Tetragonal GeTi2SnS6 from first principles

GeTi2SnS6 was built from PbTi2SnO6 (P4/mmm; itself made from PbTiO3 by substitution) by replacing O by S, then replacing Pb by Ge.

Structure relaxed by PBEsol in the program VASP. Also run on that structure: r2SCAN (VASP). Relaxed separately: the machine-learned potential PET-OMAD-S.

Computing times, on virtual CPUs of a shared server
Method | k-points | One run
PBEsol (VASP) | 7×7×4 | 4 min on 1 CPU
r2SCAN (VASP) | 7×7×4 | 3.2 min on 2 CPUs
PET-OMAD-S | n/a | under 1 s on 1 CPU
One run is the wall time to compute the 10-atom cell from scratch, at fixed geometry with those k-points, plus any analysis of its bands, orbitals and charges, which differs between methods.

A machine-learned potential finds that this structure, once disturbed, distorts and gains at least 288 meV per atom. The density of states is a broadened average over interpolated bands, and can be 20% or more from the value at the Fermi level itself. The formation energy's elemental references include the S8 molecule.

The crystal is tetragonal (P4/mmm). Its primitive cell in extended XYZ format, in Å:
10
Lattice="4.6634 0 0 0 4.6634 0 0 0 9.3132" pbc="T T T"
S 2.332 0 2.391
S 2.332 2.332 0
S 0 2.332 2.391
S 2.332 0 6.922
S 2.332 2.332 4.657
S 0 2.332 6.922
Ti 2.332 2.332 2.348
Ti 2.332 2.332 6.965
Sn 0 0 0
Ge 0 0 4.657

Property | Method and value
Formation energy (eV/atom) | PBEsol gives −0.566, PET-OMAD-S gives −0.582
Volume per atom (Å³) | PBEsol gives 20.25, PET-OMAD-S gives 20.18
Density of states at E_F (states/eV per atom) | PBEsol gives 0.35, r2SCAN gives 0.25

It has no band gap in PBEsol, and the states at the Fermi level are mainly S p and Ti d.

At 0 K, PET-OMAD-S finds it unstable, with imaginary vibration at the zone centre (down to 190i cm⁻¹).